Relaxed structures: TiSnS3Te

The amount of P in strained TiSnS3Te was varied, by putting it in place of one S atom (site 3 of 3) in cells of 24 and 12 atoms. In each cell the atoms and the lattice normal to the strained plane relaxed.

TiSnS3Te (P3m1), under -0.5% of biaxial strain in the (0001) plane (on the ordered crystal's own axes), relaxed in PBE+D3(BJ) (GPAW):
{"group": "P3m1", "cell": {"a": 3.588, "c": 11.963}, "sites": [["S", "1a", 0, 0, 0.9892], ["S", "1b", "1/3", "2/3", 0.2409], ["S", "1c", "2/3", "1/3", 0.7547], ["Sn", "1c", "2/3", "1/3", 0.1147], ["Te", "1a", 0, 0, 0.4966], ["Ti", "1b", "1/3", "2/3", 0.6538]]}

TiSnS3Te (P3m1), under -0.5% of biaxial strain in the (0001) plane (on the ordered crystal's own axes), relaxed in r2SCAN+rVV10 (VASP):
{"group": "P3m1", "cell": {"a": 3.588, "c": 12.396}, "sites": [["S", "1a", 0, 0, 0.9934], ["S", "1b", "1/3", "2/3", 0.2339], ["S", "1c", "2/3", "1/3", 0.752], ["Sn", "1c", "2/3", "1/3", 0.1134], ["Te", "1a", 0, 0, 0.503], ["Ti", "1b", "1/3", "2/3", 0.6542]]}

TiSnS3Te (P3m1), under -0.5% of biaxial strain in the (0001) plane (on the ordered crystal's own axes), relaxed in LDA (CP2K):
{"group": "P3m1", "cell": {"a": 3.588, "c": 11.815}, "sites": [["S", "1a", 0, 0, 0.9886], ["S", "1b", "1/3", "2/3", 0.2389], ["S", "1c", "2/3", "1/3", 0.754], ["Sn", "1c", "2/3", "1/3", 0.1136], ["Te", "1a", 0, 0, 0.4991], ["Ti", "1b", "1/3", "2/3", 0.6558]]}

P substituting for S (site 3 of 3) in TiSnS3Te (P3m1), under -0.5% of biaxial strain in the (0001) plane (on the ordered crystal's own axes), 8.33% P, relaxed in PBE+D3(BJ) (GPAW):
{"group": "P3m1", "cell": {"a": 7.177, "c": 11.846}, "sites": [["P", "1a", 0, 0, 0.9812], ["S", "1b", "1/3", "2/3", 0.7555], ["S", "1c", "2/3", "1/3", 0.2355], ["S", "3d", 0.0037, 0.5019, 0.9881], ["S", "3d", 0.1685, 0.3371, 0.2458], ["S", "3d", 0.3308, 0.1654, 0.7568], ["Sn", "1b", "1/3", "2/3", 0.1171], ["Sn", "3d", 0.3259, 0.163, 0.1123], ["Te", "1a", 0, 0, 0.4944], ["Te", "3d", 0.501, 0.0021, 0.495], ["Ti", "1c", "2/3", "1/3", 0.6579], ["Ti", "3d", 0.1669, 0.3339, 0.6548]]}

P substituting for S (site 3 of 3) in TiSnS3Te (P3m1), under -0.5% of biaxial strain in the (0001) plane (on the ordered crystal's own axes), 8.33% P, relaxed in LDA (CP2K):
{"group": "P3m1", "cell": {"a": 7.177, "c": 11.66}, "sites": [["P", "1a", 0, 0, 0.9822], ["S", "1b", "1/3", "2/3", 0.7547], ["S", "1c", "2/3", "1/3", 0.2345], ["S", "3d", 0.0044, 0.5022, 0.9879], ["S", "3d", 0.1686, 0.3371, 0.2447], ["S", "3d", 0.3308, 0.1654, 0.7562], ["Sn", "1b", "1/3", "2/3", 0.1171], ["Sn", "3d", 0.3263, 0.1632, 0.1112], ["Te", "1a", 0, 0, 0.4956], ["Te", "3d", 0.5009, 0.0017, 0.4964], ["Ti", "1c", "2/3", "1/3", 0.6589], ["Ti", "3d", 0.1669, 0.3339, 0.6559]]}

P substituting for S (site 3 of 3) in TiSnS3Te (P3m1), under -0.5% of biaxial strain in the (0001) plane (on the ordered crystal's own axes), 16.7% P, relaxed in PBE+D3(BJ) (GPAW):
12
Lattice="-1.7942 3.1076 0 -1.7942 -3.1076 0 0 0 23.8934" pbc="T T T"
Sn -1.794 1.036 1.372
S -1.794 -1.036 2.88
Te 0 0 5.933
Ti -1.794 -1.036 7.816
S -1.794 1.036 9.024
P 0 0 11.7
Sn -1.794 1.036 13.357
S -1.794 -1.036 14.921
Te 0 0 17.861
Ti -1.794 -1.036 19.752
S -1.794 1.036 20.954
S 0 0 23.764

P substituting for S (site 3 of 3) in TiSnS3Te (P3m1), under -0.5% of biaxial strain in the (0001) plane (on the ordered crystal's own axes), 16.7% P, relaxed in LDA (CP2K):
12
Lattice="-1.7942 3.1076 0 -1.7942 -3.1076 0 0 0 23.6111" pbc="T T T"
Sn -1.794 1.036 1.336
S -1.794 -1.036 2.816
Te 0 0 5.876
Ti -1.794 -1.036 7.732
S -1.794 1.036 8.899
P 0 0 11.576
Sn -1.794 1.036 13.207
S -1.794 -1.036 14.745
Te 0 0 17.677
Ti -1.794 -1.036 19.54
S -1.794 1.036 20.696
S 0 0 23.47
